CoSiGe (P4/mbm)

This crystal was modelled from CoGe2 (I4/mcm) by making a 1 + 1 superlattice of Ge and Si (001) planes.

Structure relaxed by r2SCAN in the program VASP. Also run on that structure: the hybrid HSE06 (VASP). Relaxed separately: PBEsol (VASP) and the machine-learned potential SevenNet-l3i5.

Computing times, on virtual CPUs of a shared AMD EPYC server
Method | k-points | One run
r2SCAN (VASP) | 6×5×5 | not given
r2SCAN (GPAW) | 6×5×5 | 2 min on 6 CPUs
PBEsol (VASP) | 6×5×5 | not given
MS2 (GPAW) | 6×5×5 | 1.8 min on 6 CPUs
mBEEF (VASP) | 6×5×5 | not given
HSE06 (VASP) | 6×6×6 | not given
SevenNet-l3i5 | n/a | under 1 s on 1 CPU
One run is the wall time to compute the 12-atom cell from scratch, at fixed geometry with those k-points, plus any analysis of its bands, orbitals and charges, which differs between methods. HSE06 (VASP) takes its exact exchange from every second k-point along each axis.

The properties listed below are for a state with no moment on Co. HSE06 tends to make a metal's bands too wide and its moments too large, so a GGA is often nearer to measurement. The density of states is a broadened average over interpolated bands, and can be 20% or more from the value at the Fermi level itself.

The crystal is tetragonal (P4/mbm). Its primitive cell in extended XYZ format, in Å:
12
Lattice="0 0 -4.9329 0 -5.5703 0 -5.5703 0 0" pbc="T T T"
Co 0 0 -3.729
Co -2.785 -2.785 -1.204
Co -2.785 -2.785 -3.729
Co 0 0 -1.204
Si -0.876 -3.662 0
Si -4.694 -1.909 0
Si -1.909 -0.876 0
Si -3.662 -4.694 0
Ge -3.678 -0.893 -2.466
Ge -1.892 -4.677 -2.466
Ge -4.677 -3.678 -2.466
Ge -0.893 -1.892 -2.466

Property | Method and value
Formation energy (eV/atom) | r2SCAN gives −0.058, PBEsol gives −0.321, SevenNet-l3i5 gives −0.250
Volume per atom (Å³) | r2SCAN gives 12.76, PBEsol gives 12.69, SevenNet-l3i5 gives 13.41
Density of states within 0.4 eV of E_F (states/eV per atom) | r2SCAN gives 0.37, HSE06 gives 0.25, PBEsol gives 0.40

It has no band gap in r2SCAN, and the states at the Fermi level are mainly Co d. It has none in HSE06 either.

At 0 K, SevenNet-l3i5 finds it unstable, with imaginary vibration at the zone centre (down to 55i cm⁻¹).